Relaxed structures: GaAlB2N4

In GaAlB2N4, every Al atom was replaced by Sc or In. Each began in the structure of GaAlB2N4, and the atoms and the lattice relaxed within its symmetry.

GaAlB2N4 (P3m1), unstable to distortion according to a learned potential, relaxed in rev-vdW-DF2 (VASP):
{"group": "P3m1", "cell": {"a": 2.828, "c": 9.709}, "sites": [["Al", "1b", "1/3", "2/3", 0.7111], ["B", "1a", 0, 0, 0.4662], ["B", "1b", "1/3", "2/3", 0.2202], ["Ga", "1a", 0, 0, 0.9754], ["N", "1b", "1/3", "2/3", 0.0603], ["N", "1b", "1/3", "2/3", 0.5096], ["N", "1c", "2/3", "1/3", 0.2683], ["N", "1c", "2/3", "1/3", 0.7891]]}

GaInB2N4 (P3m1), unstable to distortion according to a learned potential, relaxed in rev-vdW-DF2 (VASP):
{"group": "P3m1", "cell": {"a": 2.755, "c": 12.418}, "sites": [["B", "1a", 0, 0, 0.4517], ["B", "1b", "1/3", "2/3", 0.1977], ["Ga", "1a", 0, 0, 0.9798], ["In", "1b", "1/3", "2/3", 0.7352], ["N", "1b", "1/3", "2/3", 0.0743], ["N", "1b", "1/3", "2/3", 0.4543], ["N", "1c", "2/3", "1/3", 0.2255], ["N", "1c", "2/3", "1/3", 0.8815]]}

GaScB2N4 (P3m1), held on the lattice of GaAlB2N4, relaxed in rev-vdW-DF2 (VASP):
{"group": "P3m1", "cell": {"a": 2.828, "c": 9.708}, "sites": [["B", "1a", 0, 0, 0.4805], ["B", "1b", "1/3", "2/3", 0.2181], ["Ga", "1a", 0, 0, 0.9701], ["N", "1b", "1/3", "2/3", 0.0636], ["N", "1b", "1/3", "2/3", 0.4823], ["N", "1c", "2/3", "1/3", 0.2558], ["N", "1c", "2/3", "1/3", 0.8227], ["Sc", "1b", "1/3", "2/3", 0.7068]]}
